Relaxed structures: B3N2As

One point defect at a time was put into B3N2As: B vacancy (site 3 of 6); B-on-As antisite (site 1 of 2); B-on-As antisite (site 2 of 2). The perfect cell has 48 atoms. Its lattice was held, and the atoms relaxed.

B3N2As (P3m1), relaxed in r2SCAN:
{"group": "P3m1", "cell": {"a": 2.845, "c": 14.203}, "sites": [["As", "1a", 0, 0, 0.6136], ["As", "1b", "1/3", "2/3", 0.9692], ["B", "1a", 0, 0, 0.0356], ["B", "1a", 0, 0, 0.468], ["B", "1b", "1/3", "2/3", 0.3244], ["B", "1b", "1/3", "2/3", 0.8235], ["B", "1c", "2/3", "1/3", 0.1803], ["B", "1c", "2/3", "1/3", 0.6798], ["N", "1a", 0, 0, 0.1444], ["N", "1b", "1/3", "2/3", 0.4333], ["N", "1c", "2/3", "1/3", 0.2886], ["N", "1c", "2/3", "1/3", 0.7894]]}

B3N2As (P3m1), relaxed in PBEsol:
{"group": "P3m1", "cell": {"a": 2.79, "c": 14.425}, "sites": [["As", "1b", "1/3", "2/3", 0.3899], ["As", "1c", "2/3", "1/3", 0.032], ["B", "1a", 0, 0, 0.3167], ["B", "1a", 0, 0, 0.8185], ["B", "1b", "1/3", "2/3", 0.5356], ["B", "1b", "1/3", "2/3", 0.9596], ["B", "1c", "2/3", "1/3", 0.178], ["B", "1c", "2/3", "1/3", 0.6765], ["N", "1a", 0, 0, 0.2097], ["N", "1a", 0, 0, 0.7114], ["N", "1b", "1/3", "2/3", 0.8536], ["N", "1c", "2/3", "1/3", 0.5685]]}

B3N2As (P3m1), relaxed in r2SCAN+rVV10:
{"group": "P3m1", "cell": {"a": 2.839, "c": 14.198}, "sites": [["As", "1a", 0, 0, 0.6134], ["As", "1b", "1/3", "2/3", 0.9691], ["B", "1a", 0, 0, 0.0358], ["B", "1a", 0, 0, 0.4679], ["B", "1b", "1/3", "2/3", 0.3243], ["B", "1b", "1/3", "2/3", 0.8235], ["B", "1c", "2/3", "1/3", 0.1803], ["B", "1c", "2/3", "1/3", 0.6799], ["N", "1a", 0, 0, 0.1445], ["N", "1b", "1/3", "2/3", 0.4333], ["N", "1c", "2/3", "1/3", 0.2887], ["N", "1c", "2/3", "1/3", 0.7895]]}

A neutral B vacancy (site 3 of 6) in B3N2As (P3m1), 48-atom cell, relaxed in r2SCAN:
{"group": "P3m1", "cell": {"a": 5.691, "c": 14.203}, "sites": [["As", "1b", "1/3", "2/3", 0.0312], ["As", "1c", "2/3", "1/3", 0.3839], ["As", "3d", 0.1558, 0.3117, 0.3886], ["As", "3d", 0.3363, 0.1681, 0.0308], ["B", "1a", 0, 0, 0.8191], ["B", "1b", "1/3", "2/3", 0.1794], ["B", "1b", "1/3", "2/3", 0.6763], ["B", "1c", "2/3", "1/3", 0.532], ["B", "1c", "2/3", "1/3", 0.9617], ["B", "3d", 0.0038, 0.5019, 0.3206], ["B", "3d", 0.1663, 0.3326, 0.9635], ["B", "3d", 0.1698, 0.3395, 0.5323], ["B", "3d", 0.3163, 0.1581, 0.1786], ["B", "3d", 0.334, 0.167, 0.6752], ["B", "3d", 0.5002, 0.0005, 0.8192], ["N", "1a", 0, 0, 0.2008], ["N", "1a", 0, 0, 0.7111], ["N", "1b", "1/3", "2/3", 0.5689], ["N", "1c", "2/3", "1/3", 0.8543], ["N", "3d", 0.0001, 0.5001, 0.7117], ["N", "3d", 0.0069, 0.5035, 0.2118], ["N", "3d", 0.1665, 0.3331, 0.8553], ["N", "3d", 0.3359, 0.1679, 0.5673]]}

A neutral B vacancy (site 3 of 6) in B3N2As (P3m1), 48-atom cell, relaxed in PBEsol:
{"group": "P3m1", "cell": {"a": 5.58, "c": 14.425}, "sites": [["As", "1a", 0, 0, 0.3855], ["As", "1c", "2/3", "1/3", 0.0316], ["As", "3d", 0.0211, 0.5106, 0.3908], ["As", "3d", 0.1652, 0.3305, 0.0314], ["B", "1a", 0, 0, 0.5337], ["B", "1a", 0, 0, 0.9581], ["B", "1b", "1/3", "2/3", 0.818], ["B", "1c", "2/3", "1/3", 0.1798], ["B", "1c", "2/3", "1/3", 0.6765], ["B", "3d", 0.0007, 0.5004, 0.9598], ["B", "3d", 0.1665, 0.3329, 0.6756], ["B", "3d", 0.1738, 0.3477, 0.1815], ["B", "3d", 0.3327, 0.1664, 0.8181], ["B", "3d", 0.3377, 0.1688, 0.3192], ["B", "3d", 0.503, 0.0061, 0.5344], ["N", "1a", 0, 0, 0.8526], ["N", "1b", "1/3", "2/3", 0.2021], ["N", "1b", "1/3", "2/3", 0.7106], ["N", "1c", "2/3", "1/3", 0.5697], ["N", "3d", 0.0002, 0.5001, 0.8535], ["N", "3d", 0.1657, 0.3314, 0.5679], ["N", "3d", 0.3333, 0.1667, 0.7112], ["N", "3d", 0.3383, 0.1691, 0.2117]]}

A neutral B vacancy (site 3 of 6) in B3N2As (P3m1), 48-atom cell, relaxed in r2SCAN+rVV10:
{"group": "P3m1", "cell": {"a": 5.678, "c": 14.198}, "sites": [["As", "1b", "1/3", "2/3", 0.0313], ["As", "1c", "2/3", "1/3", 0.3841], ["As", "3d", 0.1557, 0.3113, 0.3886], ["As", "3d", 0.3362, 0.1681, 0.031], ["B", "1a", 0, 0, 0.8191], ["B", "1b", "1/3", "2/3", 0.1793], ["B", "1b", "1/3", "2/3", 0.6763], ["B", "1c", "2/3", "1/3", 0.532], ["B", "1c", "2/3", "1/3", 0.9616], ["B", "3d", 0.0039, 0.5019, 0.3205], ["B", "3d", 0.1663, 0.3327, 0.9634], ["B", "3d", 0.1697, 0.3394, 0.5323], ["B", "3d", 0.3168, 0.1584, 0.1788], ["B", "3d", 0.334, 0.167, 0.6752], ["B", "3d", 0.5002, 0.0005, 0.8192], ["N", "1a", 0, 0, 0.2011], ["N", "1a", 0, 0, 0.711], ["N", "1b", "1/3", "2/3", 0.5688], ["N", "1c", "2/3", "1/3", 0.8542], ["N", "3d", 0.0001, 0.5001, 0.7116], ["N", "3d", 0.0065, 0.5033, 0.2117], ["N", "3d", 0.1665, 0.3331, 0.8553], ["N", "3d", 0.3358, 0.1679, 0.5672]]}

A neutral B-on-As antisite (site 1 of 2) in B3N2As (P3m1), 48-atom cell, relaxed in r2SCAN:
{"group": "P3m1", "cell": {"a": 5.691, "c": 14.203}, "sites": [["As", "1b", "1/3", "2/3", 0.3846], ["As", "3d", 0.3325, 0.1662, 0.3846], ["As", "3d", 0.5013, 0.0027, 0.031], ["B", "1a", 0, 0, 0.0332], ["B", "1a", 0, 0, 0.1599], ["B", "1a", 0, 0, 0.676], ["B", "1b", "1/3", "2/3", 0.5315], ["B", "1b", "1/3", "2/3", 0.9637], ["B", "1c", "2/3", "1/3", 0.3189], ["B", "1c", "2/3", "1/3", 0.8246], ["B", "3d", 0.0066, 0.5033, 0.1755], ["B", "3d", 0.1648, 0.3296, 0.8214], ["B", "3d", 0.1664, 0.3328, 0.3173], ["B", "3d", 0.2923, 0.1462, 0.9696], ["B", "3d", 0.3332, 0.1666, 0.5314], ["B", "3d", 0.5, 0, 0.6768], ["N", "1a", 0, 0, 0.5664], ["N", "1b", "1/3", "2/3", 0.8561], ["N", "1c", "2/3", "1/3", 0.2104], ["N", "1c", "2/3", "1/3", 0.7139], ["N", "3d", 0.1664, 0.3327, 0.7119], ["N", "3d", 0.1689, 0.3378, 0.2085], ["N", "3d", 0.3263, 0.1631, 0.8588], ["N", "3d", 0.5003, 0.0006, 0.5667]]}

A neutral B-on-As antisite (site 1 of 2) in B3N2As (P3m1), 48-atom cell, relaxed in PBEsol:
{"group": "P3m1", "cell": {"a": 5.58, "c": 14.425}, "sites": [["As", "1b", "1/3", "2/3", 0.3866], ["As", "3d", 0.3326, 0.1663, 0.3874], ["As", "3d", 0.5015, 0.0031, 0.031], ["B", "1a", 0, 0, 0.0332], ["B", "1a", 0, 0, 0.1596], ["B", "1a", 0, 0, 0.6775], ["B", "1b", "1/3", "2/3", 0.5353], ["B", "1b", "1/3", "2/3", 0.9605], ["B", "1c", "2/3", "1/3", 0.315], ["B", "1c", "2/3", "1/3", 0.8248], ["B", "3d", 0.0045, 0.5023, 0.1751], ["B", "3d", 0.1653, 0.3306, 0.8209], ["B", "3d", 0.1658, 0.3315, 0.3132], ["B", "3d", 0.2882, 0.1441, 0.9664], ["B", "3d", 0.3333, 0.1667, 0.5354], ["B", "3d", 0.5001, 0.0002, 0.6783], ["N", "1a", 0, 0, 0.5684], ["N", "1b", "1/3", "2/3", 0.855], ["N", "1c", "2/3", "1/3", 0.2084], ["N", "1c", "2/3", "1/3", 0.7149], ["N", "3d", 0.1664, 0.3328, 0.7127], ["N", "3d", 0.1676, 0.3351, 0.2063], ["N", "3d", 0.3269, 0.1634, 0.8581], ["N", "3d", 0.5003, 0.0006, 0.5688]]}

A neutral B-on-As antisite (site 1 of 2) in B3N2As (P3m1), 48-atom cell, relaxed in r2SCAN+rVV10:
{"group": "P3m1", "cell": {"a": 5.678, "c": 14.198}, "sites": [["As", "1b", "1/3", "2/3", 0.3847], ["As", "3d", 0.3325, 0.1663, 0.3848], ["As", "3d", 0.5014, 0.0027, 0.0311], ["B", "1a", 0, 0, 0.0333], ["B", "1a", 0, 0, 0.16], ["B", "1a", 0, 0, 0.676], ["B", "1b", "1/3", "2/3", 0.5316], ["B", "1b", "1/3", "2/3", 0.9636], ["B", "1c", "2/3", "1/3", 0.3188], ["B", "1c", "2/3", "1/3", 0.8247], ["B", "3d", 0.0063, 0.5031, 0.1756], ["B", "3d", 0.1649, 0.3297, 0.8214], ["B", "3d", 0.1663, 0.3326, 0.3172], ["B", "3d", 0.2922, 0.1461, 0.9694], ["B", "3d", 0.3332, 0.1666, 0.5315], ["B", "3d", 0.5, 0.0001, 0.6769], ["N", "1a", 0, 0, 0.5664], ["N", "1b", "1/3", "2/3", 0.856], ["N", "1c", "2/3", "1/3", 0.2103], ["N", "1c", "2/3", "1/3", 0.7139], ["N", "3d", 0.1664, 0.3327, 0.7119], ["N", "3d", 0.1687, 0.3374, 0.2084], ["N", "3d", 0.3264, 0.1632, 0.8588], ["N", "3d", 0.5003, 0.0006, 0.5667]]}

A neutral B-on-As antisite (site 2 of 2) in B3N2As (P3m1), 48-atom cell, relaxed in r2SCAN:
{"group": "P3m1", "cell": {"a": 5.691, "c": 14.203}, "sites": [["As", "1c", "2/3", "1/3", 0.0336], ["As", "3d", 0.1665, 0.333, 0.0314], ["As", "3d", 0.5012, 0.0024, 0.3867], ["B", "1a", 0, 0, 0.3886], ["B", "1a", 0, 0, 0.5154], ["B", "1a", 0, 0, 0.9629], ["B", "1b", "1/3", "2/3", 0.3207], ["B", "1b", "1/3", "2/3", 0.8178], ["B", "1c", "2/3", "1/3", 0.1839], ["B", "1c", "2/3", "1/3", 0.673], ["B", "3d", 0.0069, 0.5034, 0.531], ["B", "3d", 0.1646, 0.3292, 0.1798], ["B", "3d", 0.1658, 0.3316, 0.6722], ["B", "3d", 0.2936, 0.1468, 0.3276], ["B", "3d", 0.3332, 0.1666, 0.8177], ["B", "3d", 0.5007, 0.0013, 0.9637], ["N", "1a", 0, 0, 0.8548], ["N", "1b", "1/3", "2/3", 0.2116], ["N", "1b", "1/3", "2/3", 0.7104], ["N", "1c", "2/3", "1/3", 0.5656], ["N", "3d", 0.1688, 0.3375, 0.5642], ["N", "3d", 0.3268, 0.1634, 0.2146], ["N", "3d", 0.3327, 0.1664, 0.7098], ["N", "3d", 0.5004, 0.0008, 0.8552]]}

A neutral B-on-As antisite (site 2 of 2) in B3N2As (P3m1), 48-atom cell, relaxed in PBEsol:
{"group": "P3m1", "cell": {"a": 5.58, "c": 14.425}, "sites": [["As", "1c", "2/3", "1/3", 0.0351], ["As", "3d", 0.1666, 0.3332, 0.0324], ["As", "3d", 0.5014, 0.0028, 0.3887], ["B", "1a", 0, 0, 0.3916], ["B", "1a", 0, 0, 0.5183], ["B", "1a", 0, 0, 0.9593], ["B", "1b", "1/3", "2/3", 0.319], ["B", "1b", "1/3", "2/3", 0.8169], ["B", "1c", "2/3", "1/3", 0.1867], ["B", "1c", "2/3", "1/3", 0.6737], ["B", "3d", 0.0049, 0.5024, 0.5329], ["B", "3d", 0.1654, 0.3308, 0.1813], ["B", "3d", 0.1659, 0.3318, 0.6727], ["B", "3d", 0.2884, 0.1442, 0.3259], ["B", "3d", 0.3332, 0.1666, 0.8168], ["B", "3d", 0.501, 0.002, 0.9599], ["N", "1a", 0, 0, 0.8529], ["N", "1b", "1/3", "2/3", 0.2117], ["N", "1b", "1/3", "2/3", 0.7095], ["N", "1c", "2/3", "1/3", 0.5662], ["N", "3d", 0.1678, 0.3356, 0.5648], ["N", "3d", 0.3274, 0.1637, 0.2153], ["N", "3d", 0.3329, 0.1665, 0.7093], ["N", "3d", 0.5004, 0.0007, 0.8532]]}

A neutral B-on-As antisite (site 2 of 2) in B3N2As (P3m1), 48-atom cell, relaxed in r2SCAN+rVV10:
{"group": "P3m1", "cell": {"a": 5.678, "c": 14.198}, "sites": [["As", "1a", 0, 0, 0.0338], ["As", "3d", 0.0003, 0.5002, 0.0315], ["As", "3d", 0.3308, 0.1654, 0.3868], ["B", "1a", 0, 0, 0.1841], ["B", "1a", 0, 0, 0.673], ["B", "1b", "1/3", "2/3", 0.3888], ["B", "1b", "1/3", "2/3", 0.5155], ["B", "1b", "1/3", "2/3", 0.9629], ["B", "1c", "2/3", "1/3", 0.3206], ["B", "1c", "2/3", "1/3", 0.8179], ["B", "3d", 0.0017, 0.5009, 0.6722], ["B", "3d", 0.004, 0.502, 0.1798], ["B", "3d", 0.1667, 0.3334, 0.8177], ["B", "3d", 0.1867, 0.3734, 0.3275], ["B", "3d", 0.332, 0.166, 0.9636], ["B", "3d", 0.3399, 0.1699, 0.531], ["N", "1a", 0, 0, 0.5655], ["N", "1b", "1/3", "2/3", 0.8547], ["N", "1c", "2/3", "1/3", 0.2115], ["N", "1c", "2/3", "1/3", 0.7103], ["N", "3d", 0.1669, 0.3339, 0.7098], ["N", "3d", 0.1699, 0.3398, 0.2145], ["N", "3d", 0.3325, 0.1662, 0.8551], ["N", "3d", 0.5019, 0.0039, 0.5641]]}
